Relaxed structures: La2Zn2In

Films of La2Zn2In with (100) faces were cut to different thicknesses. Each has the bulk's composition, and bare surfaces. Indices refer to the conventional cell of the ordered crystal (P4/mbm). The in-plane lattice was held at the bulk's, and all atoms relaxed.

La2Zn2In (P4/mbm), relaxed in r2SCAN+SOC:
{"group": "P4/mbm", "cell": {"a": 7.301, "c": 4.798}, "sites": [["In", "2b", 0, 0, 0.5], ["La", "4g", 0.1756, 0.6756, 0], ["Zn", "4h", 0.1234, 0.3766, 0.5]]}

The (100) surface of La2Zn2In (P4/mbm), 7.2 Å film, relaxed in r2SCAN:
10
Lattice="7.3 0 0 0 4.8019 0 0 0 19.1116" pbc="T T F"
La 5.283 0 6.61
Zn 2.603 2.401 6.847
In 7.268 2.401 7.928
Zn 4.534 2.401 8.51
La 2.213 0 8.891
La 5.862 0 10.22
Zn 0.884 2.401 10.602
In 3.618 2.401 11.183
Zn 6.253 2.401 12.264
La 1.633 0 12.501

The (100) surface of La2Zn2In (P4/mbm), 7.2 Å film, relaxed in PBEsol:
10
Lattice="7.1876 0 0 0 4.7306 0 0 0 19.1116" pbc="T T F"
La 5.143 0 6.67
Zn 2.564 2.365 6.869
In 7.162 2.365 7.921
Zn 4.48 2.365 8.561
La 2.213 0 8.894
La 5.806 0 10.218
Zn 0.887 2.365 10.551
In 3.569 2.365 11.19
Zn 6.158 2.365 12.243
La 1.549 0 12.441

The (100) surface of La2Zn2In (P4/mbm), 7.2 Å film, relaxed in r2SCAN+SOC:
10
Lattice="7.3012 0 0 0 4.7982 0 0 0 19.1116" pbc="T T F"
La 5.285 0 6.609
Zn 2.604 2.399 6.844
In 7.269 2.399 7.928
Zn 4.533 2.399 8.509
La 2.213 0 8.89
La 5.863 0 10.221
Zn 0.883 2.399 10.602
In 3.618 2.399 11.183
Zn 6.254 2.399 12.267
La 1.634 0 12.502

The (100) surface of La2Zn2In (P4/mbm), 10.8 Å film, relaxed in r2SCAN:
15
Lattice="7.3 0 0 0 4.8019 0 0 0 22.7054" pbc="T T F"
La 5.277 0 6.679
Zn 2.619 2.401 6.852
In 0.04 2.401 7.833
Zn 4.551 2.401 8.546
La 2.328 0 8.911
La 5.993 0 10.137
Zn 0.957 2.401 10.462
In 3.65 2.401 11.353
Zn 6.343 2.401 12.243
La 1.307 0 12.568
La 4.972 0 13.794
Zn 2.749 2.401 14.16
In 7.26 2.401 14.872
Zn 4.681 2.401 15.853
La 2.023 0 16.026

The (100) surface of La2Zn2In (P4/mbm), 10.8 Å film, relaxed in PBEsol:
15
Lattice="7.1876 0 0 0 4.7306 0 0 0 22.7054" pbc="T T F"
La 5.125 0 6.753
Zn 2.576 2.365 6.889
In 0.023 2.365 7.868
Zn 4.476 2.365 8.624
La 2.295 0 8.934
La 5.899 0 10.171
Zn 0.943 2.365 10.466
In 3.594 2.365 11.353
Zn 6.245 2.365 12.24
La 1.288 0 12.535
La 4.893 0 13.771
Zn 2.711 2.365 14.081
In 7.164 2.365 14.837
Zn 4.612 2.365 15.816
La 2.063 0 15.952

The (100) surface of La2Zn2In (P4/mbm), 10.8 Å film, relaxed in r2SCAN+SOC:
15
Lattice="7.3012 0 0 0 4.7982 0 0 0 22.7054" pbc="T T F"
La 5.28 0 6.671
Zn 2.622 2.399 6.846
In 0.042 2.399 7.833
Zn 4.554 2.399 8.541
La 2.33 0 8.906
La 5.992 0 10.137
Zn 0.956 2.399 10.462
In 3.651 2.399 11.353
Zn 6.345 2.399 12.243
La 1.309 0 12.569
La 4.971 0 13.8
Zn 2.748 2.399 14.164
In 7.26 2.399 14.872
Zn 4.679 2.399 15.859
La 2.021 0 16.035

The (100) surface of La2Zn2In (P4/mbm), 14.4 Å film, relaxed in r2SCAN:
20
Lattice="7.3 0 0 0 4.8019 0 0 0 26.2992" pbc="T T F"
La 5.227 0 6.651
Zn 2.584 2.401 6.835
In 7.295 2.401 7.82
Zn 4.516 2.401 8.531
La 2.277 0 8.88
La 5.971 0 10.128
Zn 0.949 2.401 10.452
In 3.631 2.401 11.315
Zn 6.406 2.401 12.233
La 1.293 0 12.595
La 4.943 0 13.704
Zn 2.756 2.401 14.067
In 7.281 2.401 14.985
Zn 4.599 2.401 15.848
La 2.321 0 16.171
La 5.927 0 17.42
Zn 0.866 2.401 17.768
In 3.645 2.401 18.479
Zn 6.234 2.401 19.464
La 1.577 0 19.648

The (100) surface of La2Zn2In (P4/mbm), 14.4 Å film, relaxed in PBEsol:
20
Lattice="7.1876 0 0 0 4.7306 0 0 0 26.2992" pbc="T T F"
La 5.091 0 6.751
Zn 2.551 2.365 6.895
In 7.177 2.365 7.883
Zn 4.452 2.365 8.629
La 2.255 0 8.923
La 5.891 0 10.182
Zn 0.947 2.365 10.483
In 3.584 2.365 11.343
Zn 6.305 2.365 12.258
La 1.279 0 12.592
La 4.873 0 13.708
Zn 2.711 2.365 14.041
In 7.178 2.365 14.956
Zn 4.54 2.365 15.816
La 2.298 0 16.118
La 5.848 0 17.377
Zn 0.859 2.365 17.67
In 3.583 2.365 18.416
Zn 6.145 2.365 19.404
La 1.497 0 19.548

The (100) surface of La2Zn2In (P4/mbm), 14.4 Å film, relaxed in r2SCAN+SOC:
20
Lattice="7.3012 0 0 0 4.7982 0 0 0 26.2992" pbc="T T F"
La 5.233 0 6.64
Zn 2.588 2.399 6.825
In 7.299 2.399 7.815
Zn 4.519 2.399 8.523
La 2.28 0 8.874
La 5.971 0 10.123
Zn 0.946 2.399 10.447
In 3.628 2.399 11.313
Zn 6.404 2.399 12.231
La 1.289 0 12.594
La 4.939 0 13.705
Zn 2.753 2.399 14.068
In 7.279 2.399 14.986
Zn 4.597 2.399 15.852
La 2.32 0 16.176
La 5.931 0 17.426
Zn 0.868 2.399 17.776
In 3.649 2.399 18.485
Zn 6.238 2.399 19.474
La 1.582 0 19.659
